Crystal record: MgIrCu2 (P4/mmm)

This crystal was built from MgRhCu2 (P4/mmm) by replacing Rh by Ir.

Method
The geometry is from r2SCAN (our DFT code, 500 eV cutoff) under symmetry constraints. Values from PBEsol (our DFT code) follow a separate relaxation.

Computing times, on virtual CPUs of a shared AMD EPYC server
Method | k-points | One run
r2SCAN (our DFT code) | 11×11×10 | 29 s on 1 CPU
PBEsol (our DFT code) | 11×11×10 | 25 s on 1 CPU
SCAN (VASP) | 11×11×10 | not given
TM (VASP) | 11×11×10 | not given
HSE06 (our DFT code) | 9×9×8 | 33 s on 4 CPUs
HISS (our DFT code) | 9×9×8 | 33 s on 4 CPUs
RPA@r2SCAN (VASP) | n/a | not given
One run is the wall time to compute the 4-atom cell from scratch, at fixed geometry with those k-points, plus any analysis of its bands, orbitals and charges, which differs between methods. The RPA's time for a cell covers about twenty starts of its program, on the primitive cell and several k-meshes, which count as one run.

The plasma energy is the unscreened one, from the bands' slopes on the Fermi surface, which was sampled on a fine grid of its own, and not on the k-mesh. It is not the plasmon's energy, which is shifted by transitions between bands. Among metals that have been measured, Drude fits to optical data mostly come within 10% of such values for simple and noble metals. They are up to about 40% lower for transition metals and their compounds, and lower still for strongly correlated ones. The mean over directions is a root mean square. Spin-orbit coupling can matter with Ir: in tests on metals with 5d elements, it lowered the plasma energy by 5% typically and 17% at most. The resistivity is only the part that phonons cause in a perfect, ordered crystal, by the Boltzmann equation with harmonic phonons and no thermal expansion. In tests, half of 74 compounds measured 1.1 to 2 times r2SCAN's value, or 1.2 to 2.1 times PBEsol's, in part from their defects. A quarter measured more, carbides often several times as much, and a few about a third less than was computed. Spin-orbit coupling is left out, and can matter with Ir: in tests with Ta, W, Re, Ir and Pt, leaving it out put the resistivity 4 to 36% low. The mean over directions is the inverse of the mean conductivity, and is near a polycrystal's value.

Structure
The crystal is tetragonal (P4/mmm). Its primitive cell in POSCAR format:
MgIrCu2
1.0
3.7809 0 0
0 3.7809 0
0 0 3.715
Mg Cu Ir
1 2 1
Direct
0 0 0
0 0.5 0.5
0.5 0 0.5
0.5 0.5 0

Properties
Method | Formation energy (eV/atom) | Volume per atom (Å³) | Resistivity from phonons at 300 K (mean over directions), in μΩ cm | Drude plasma energy (mean over directions), in eV
r2SCAN | −0.115 | 13.28 | 8.69 | 6.08
PBEsol | −0.081 | 13.15 | 8.67 | 6.04

It has no band gap in r2SCAN. It has none in HSE06 or HISS either.

Stability
At 0 K, r2SCAN finds no imaginary vibration in a supercell of 256 atoms. The RPA's numerical error is about 5 meV per atom in a crystal with a clear gap and 15 in one without, or at times three times that, so it doesn't resolve smaller differences. In RPA@r2SCAN (VASP), at the r2SCAN geometry, this crystal's formation energy from the elements is −0.114 eV/atom.